Relaxed structures: Ti2Rh9Cu

One point defect at a time was put into Ti2Rh9Cu: Ti vacancy; Cu vacancy; H interstitial. The perfect cell has 48 atoms. Its lattice was held, and the atoms relaxed.

Ti2Rh9Cu (P4/mmm), relaxed in r2SCAN:
{"group": "P4/mmm", "cell": {"a": 3.802, "c": 11.402}, "sites": [["Cu", "1a", 0, 0, 0], ["Rh", "1c", 0.5, 0.5, 0], ["Rh", "2e", 0, 0.5, 0.5], ["Rh", "2h", 0.5, 0.5, 0.3327], ["Rh", "4i", 0, 0.5, 0.165], ["Ti", "2g", 0, 0, 0.3309]]}

Ti2Rh9Cu (P4/mmm), relaxed in PBEsol:
{"group": "P4/mmm", "cell": {"a": 3.78, "c": 11.351}, "sites": [["Cu", "1a", 0, 0, 0], ["Rh", "1c", 0.5, 0.5, 0], ["Rh", "2e", 0, 0.5, 0.5], ["Rh", "2h", 0.5, 0.5, 0.3327], ["Rh", "4i", 0, 0.5, 0.165], ["Ti", "2g", 0, 0, 0.3312]]}

A neutral Ti vacancy in Ti2Rh9Cu (P4/mmm), 48-atom cell, relaxed in r2SCAN:
{"group": "I4mm", "cell": {"a": 7.604, "c": 22.803}, "sites": [["Cu", "2a", 0, 0, 0.4998], ["Cu", "2a", 0, 0, 0], ["Cu", "4b", 0, 0.5, 0.0015], ["Rh", "8c", 0.2465, 0.2465, 0.1665], ["Rh", "8c", 0.2498, 0.2498, 0], ["Rh", "8c", 0.2498, 0.2498, 0.8337], ["Rh", "8d", 0, 0.2462, 0.0835], ["Rh", "8d", 0, 0.2479, 0.2493], ["Rh", "8d", 0, 0.2497, 0.7496], ["Rh", "8d", 0, 0.2502, 0.5829], ["Rh", "8d", 0, 0.2511, 0.4176], ["Rh", "8d", 0, 0.2514, 0.9175], ["Ti", "2a", 0, 0, 0.3354], ["Ti", "2a", 0, 0, 0.6643], ["Ti", "2a", 0, 0, 0.8353], ["Ti", "4b", 0, 0.5, 0.1657], ["Ti", "4b", 0, 0.5, 0.3315]]}

A neutral Ti vacancy in Ti2Rh9Cu (P4/mmm), 48-atom cell, relaxed in PBEsol:
{"group": "I4mm", "cell": {"a": 7.56, "c": 22.701}, "sites": [["Cu", "2a", 0, 0, 0], ["Cu", "2a", 0, 0, 0.4998], ["Cu", "4b", 0, 0.5, 0.0014], ["Rh", "8c", 0.2463, 0.2463, 0.1664], ["Rh", "8c", 0.2498, 0.2498, 0.0001], ["Rh", "8c", 0.2499, 0.2499, 0.8336], ["Rh", "8d", 0, 0.2463, 0.0835], ["Rh", "8d", 0, 0.2477, 0.2492], ["Rh", "8d", 0, 0.2498, 0.7496], ["Rh", "8d", 0, 0.2501, 0.5829], ["Rh", "8d", 0, 0.2509, 0.4177], ["Rh", "8d", 0, 0.2512, 0.9175], ["Ti", "2a", 0, 0, 0.335], ["Ti", "2a", 0, 0, 0.6648], ["Ti", "2a", 0, 0, 0.8349], ["Ti", "4b", 0, 0.5, 0.1659], ["Ti", "4b", 0, 0.5, 0.3316]]}

A neutral Cu vacancy in Ti2Rh9Cu (P4/mmm), 48-atom cell, relaxed in r2SCAN:
{"group": "I4/mmm", "cell": {"a": 7.604, "c": 22.803}, "sites": [["Cu", "2b", 0, 0, 0.5], ["Cu", "4c", 0, 0.5, 0], ["Rh", "8h", 0.2491, 0.2491, 0], ["Rh", "16m", 0.2496, 0.2496, 0.1661], ["Rh", "16n", 0, 0.2474, 0.0812], ["Rh", "16n", 0, 0.2495, 0.4175], ["Rh", "16n", 0, 0.2504, 0.2502], ["Ti", "4e", 0, 0, 0.1656], ["Ti", "4e", 0, 0, 0.3341], ["Ti", "8g", 0, 0.5, 0.1638]]}

A neutral Cu vacancy in Ti2Rh9Cu (P4/mmm), 48-atom cell, relaxed in PBEsol:
{"group": "I4/mmm", "cell": {"a": 7.56, "c": 22.701}, "sites": [["Cu", "2b", 0, 0, 0.5], ["Cu", "4c", 0, 0.5, 0], ["Rh", "8h", 0.2489, 0.2489, 0], ["Rh", "16m", 0.2497, 0.2497, 0.1661], ["Rh", "16n", 0, 0.2473, 0.0812], ["Rh", "16n", 0, 0.2496, 0.4176], ["Rh", "16n", 0, 0.2503, 0.2502], ["Ti", "4e", 0, 0, 0.1656], ["Ti", "4e", 0, 0, 0.334], ["Ti", "8g", 0, 0.5, 0.1641]]}

A neutral H interstitial in Ti2Rh9Cu (P4/mmm), 48-atom cell, relaxed in r2SCAN:
{"group": "I4/mmm", "cell": {"a": 7.604, "c": 22.803}, "sites": [["Cu", "8f", 0.25, 0.25, 0.25], ["H", "2b", 0, 0, 0.5], ["Rh", "4d", 0, 0.5, 0.25], ["Rh", "4e", 0, 0, 0.0837], ["Rh", "4e", 0, 0, 0.25], ["Rh", "4e", 0, 0, 0.4151], ["Rh", "8g", 0, 0.5, 0.0839], ["Rh", "8i", 0, 0.2496, 0], ["Rh", "8j", 0, 0.2533, 0.5], ["Rh", "16n", 0, 0.2499, 0.1676], ["Rh", "16n", 0, 0.2503, 0.3323], ["Ti", "16m", 0.2488, 0.2488, 0.0852]]}

A neutral H interstitial in Ti2Rh9Cu (P4/mmm), 48-atom cell, relaxed in PBEsol:
{"group": "I4/mmm", "cell": {"a": 7.56, "c": 22.701}, "sites": [["Cu", "8f", 0.25, 0.25, 0.25], ["H", "2b", 0, 0, 0.5], ["Rh", "4d", 0, 0.5, 0.25], ["Rh", "4e", 0, 0, 0.0836], ["Rh", "4e", 0, 0, 0.25], ["Rh", "4e", 0, 0, 0.415], ["Rh", "8g", 0, 0.5, 0.0839], ["Rh", "8i", 0, 0.2496, 0], ["Rh", "8j", 0, 0.2535, 0.5], ["Rh", "16n", 0, 0.2499, 0.1676], ["Rh", "16n", 0, 0.2503, 0.3323], ["Ti", "16m", 0.2489, 0.2489, 0.085]]}
